Computed properties of TaNb3Pt5 (Imm2)

TaNb3Pt5 was built from Ta4Co5 (I4/mmm) by replacing Co by Pt, then replacing 75% of the Ta by Nb in an ordered pattern.

How was it computed?
r2SCAN: meta-GGA DFT (VASP), gave the structure
PBEsol: plane-wave DFT (VASP), relaxed for itself
PET-OMat-S: machine-learned potential, relaxed for itself

Computing times, on virtual CPUs of a shared Intel Xeon server
Method | k-points | One run
r2SCAN (VASP) | 8×8×8 | not given
r2SCAN (GPAW) | 8×8×8 | 8.9 min on 8 CPUs
PBEsol (VASP) | 8×8×8 | not given
PET-OMat-S | n/a | under 1 s on 1 CPU
One run is the wall time to compute the 9-atom cell from scratch, at fixed geometry with those k-points, plus any analysis of its bands, orbitals and charges, which differs between methods.

The density of states is a broadened average over interpolated bands, and can be 20% or more from the value at the Fermi level itself. The k-mesh alone can make changes of about 3% in the density of states, so its trend here is hardly resolved.

Where are the atoms?
data_TaNb3Pt5
_symmetry_space_group_name_H-M 'Imm2'
_symmetry_Int_Tables_number 44
_cell_length_a 3.842
_cell_length_b 8.717
_cell_length_c 8.768
_cell_angle_alpha 90
_cell_angle_beta 90
_cell_angle_gamma 90
loop_
_atom_site_label
_atom_site_fract_x
_atom_site_fract_y
_atom_site_fract_z
Pt1 0 0 0.9971
Pt2 0 0.3354 0.6686
Pt3 0 0.3266 0.3321
Nb1 0 0 0.6752
Ta1 0 0 0.3218
Nb2 0 0.3269 0.0023

What does the calculation predict?
Property | r2SCAN | PBEsol | PET-OMat-S
Formation energy (eV/atom) | −0.546 | −0.512 | −0.515
Volume per atom (Å³) | 16.31 | 15.98 | 16.63
Bulk modulus (GPa) | n/a | n/a | 218
Density of states within 0.4 eV of E_F (states/eV per atom) | 0.87 | 0.91 | n/a

It has no band gap in r2SCAN, and the states at the Fermi level are mainly Pt d and Nb d.

What is known of its stability?
At 0 K, PET-OMat-S finds no imaginary vibration in a supercell of 72 atoms.